Relaxed structures: Rb3TaO8

A uniaxial stress strained Rb3TaO8 along [100]. Positive strain is tensile. The atoms and the rest of the lattice relaxed, so that the only stress is the imposed one.

Rb3TaO8 (I-42m), relaxed in LDA (Quantum ESPRESSO):
{"group": "I-42m", "cell": {"a": 6.921, "c": 7.645}, "sites": [["O", "8i", 0.1376, 0.1376, 0.1919], ["O", "8i", 0.2084, 0.2084, 0.0203], ["Rb", "2b", 0, 0, 0.5], ["Rb", "4d", 0, 0.5, 0.25], ["Ta", "2a", 0, 0, 0]]}

Rb3TaO8 (I-42m), -1.2% uniaxial strain along [100], relaxed in LDA (Quantum ESPRESSO):
{"group": "I222", "cell": {"a": 6.841, "b": 6.949, "c": 7.664}, "sites": [["O", "8k", 0.1375, 0.1382, 0.1916], ["O", "8k", 0.2105, 0.2077, 0.0206], ["Rb", "2c", 0, 0, 0.5], ["Rb", "4j", 0, 0.5, 0.2492], ["Ta", "2a", 0, 0, 0]]}

Rb3TaO8 (I-42m), -1.2% uniaxial strain along [100], relaxed in r2SCAN (VASP):
{"group": "I222", "cell": {"a": 7.021, "b": 7.126, "c": 7.999}, "sites": [["O", "8k", 0.1352, 0.1355, 0.1851], ["O", "8k", 0.207, 0.2043, 0.0185], ["Rb", "2c", 0, 0, 0.5], ["Rb", "4j", 0, 0.5, 0.2494], ["Ta", "2a", 0, 0, 0]]}

Rb3TaO8 (I-42m), +1.2% uniaxial strain along [100], relaxed in LDA (Quantum ESPRESSO):
{"group": "I222", "cell": {"a": 6.894, "b": 7.007, "c": 7.626}, "sites": [["O", "8k", 0.1371, 0.1376, 0.8078], ["O", "8k", 0.2091, 0.2062, 0.9799], ["Rb", "2c", 0, 0, 0.5], ["Rb", "4j", 0, 0.5, 0.2495], ["Ta", "2a", 0, 0, 0]]}

Rb3TaO8 (I-42m), +1.2% uniaxial strain along [100], relaxed in r2SCAN (VASP):
{"group": "I222", "cell": {"a": 7.079, "b": 7.191, "c": 7.955}, "sites": [["O", "8k", 0.1346, 0.1348, 0.8142], ["O", "8k", 0.2056, 0.2026, 0.982], ["Rb", "2c", 0, 0, 0.5], ["Rb", "4j", 0, 0.5, 0.2497], ["Ta", "2a", 0, 0, 0]]}

Rb3TaO8 (I-42m), +2.4% uniaxial strain along [100], relaxed in LDA (Quantum ESPRESSO):
{"group": "I222", "cell": {"a": 6.87, "b": 7.09, "c": 7.609}, "sites": [["O", "8k", 0.1367, 0.1375, 0.8075], ["O", "8k", 0.2098, 0.2041, 0.9802], ["Rb", "2c", 0, 0, 0.5], ["Rb", "4j", 0, 0.5, 0.2495], ["Ta", "2a", 0, 0, 0]]}

Rb3TaO8 (I-42m), +2.4% uniaxial strain along [100], relaxed in r2SCAN (VASP):
{"group": "I222", "cell": {"a": 7.058, "b": 7.277, "c": 7.936}, "sites": [["O", "8k", 0.1342, 0.1345, 0.8138], ["O", "8k", 0.2062, 0.2004, 0.9821], ["Rb", "2c", 0, 0, 0.5], ["Rb", "4j", 0, 0.5, 0.2498], ["Ta", "2a", 0, 0, 0]]}

Rb3TaO8 (I-42m), +2.4% uniaxial strain along [100], other dimensions held, relaxed in LDA (Quantum ESPRESSO):
{"group": "I222", "cell": {"a": 6.924, "b": 7.09, "c": 7.649}, "sites": [["O", "8k", 0.1363, 0.1368, 0.8083], ["O", "8k", 0.2083, 0.204, 0.9801], ["Rb", "2c", 0, 0, 0.5], ["Rb", "4j", 0, 0.5, 0.2497], ["Ta", "2a", 0, 0, 0]]}

Rb3TaO8 (I-42m), +2.4% uniaxial strain along [100], other dimensions held, relaxed in r2SCAN (VASP):
{"group": "I222", "cell": {"a": 7.106, "b": 7.277, "c": 7.967}, "sites": [["O", "8k", 0.1339, 0.134, 0.8145], ["O", "8k", 0.2049, 0.2004, 0.9821], ["Rb", "2c", 0, 0, 0.5], ["Rb", "4j", 0, 0.5, 0.25], ["Ta", "2a", 0, 0, 0]]}
